TiRu2Ag (P4/mmm)

This crystal was modelled from TiRu2Al (P4/mmm; itself made from RuAl by substitution) by replacing Al by Ag.

Method
We optimised the atoms and lattice with plane-wave PBEsol in GPAW, keeping the symmetry. For comparison we relaxed it with the machine-learned potential PET-MAD-S 1.6.

Computing times, on virtual CPUs of a shared server
Method | k-points | Work | Runs | Total CPU time
PBEsol (GPAW) | 12×12×6 | 6 cells of 4 atoms, relaxed | 38 | 92 min
This crystal was computed as one of a series. A total includes any relaxation, mostly from another method's geometry, and further runs for band edges, spin states, other properties or references, whose cells and meshes can differ.

A machine-learned potential finds that this structure, once disturbed, distorts and gains at least 20 meV per atom. The Fermi velocity is from interpolated bands, which at times puts it 10 to 20% too low. The density of states is a broadened average over interpolated bands, and can be 20% or more from the value at the Fermi level itself.

Properties
Property | PBEsol | PET-MAD-S 1.6
Formation energy (eV/atom) | 0.043 | −0.048
Volume per atom (Å³) | 14.73 | 15.04
Bulk modulus (GPa) | n/a | 165
Density of states at E_F (states/eV per atom) | 1.16 | n/a
Mean Fermi velocity (10⁵ m/s) | 3.1 | n/a

It has no band gap in PBEsol, and the states at the Fermi level are mainly Ru d.

Stability
At 0 K, PET-MAD-S 1.6 finds it unstable, with imaginary vibration in a supercell of 16 atoms (down to 52i cm⁻¹). In PBEsol it is unstable against its elements.

Structure
data_TiRu2Ag
_symmetry_space_group_name_H-M 'P4/mmm'
_symmetry_Int_Tables_number 123
_cell_length_a 3.06
_cell_length_b 3.06
_cell_length_c 6.295
_cell_angle_alpha 90
_cell_angle_beta 90
_cell_angle_gamma 90
loop_
_atom_site_label
_atom_site_fract_x
_atom_site_fract_y
_atom_site_fract_z
Ag1 0 0 0.5
Ti1 0 0 0
Ru1 0.5 0.5 0.2205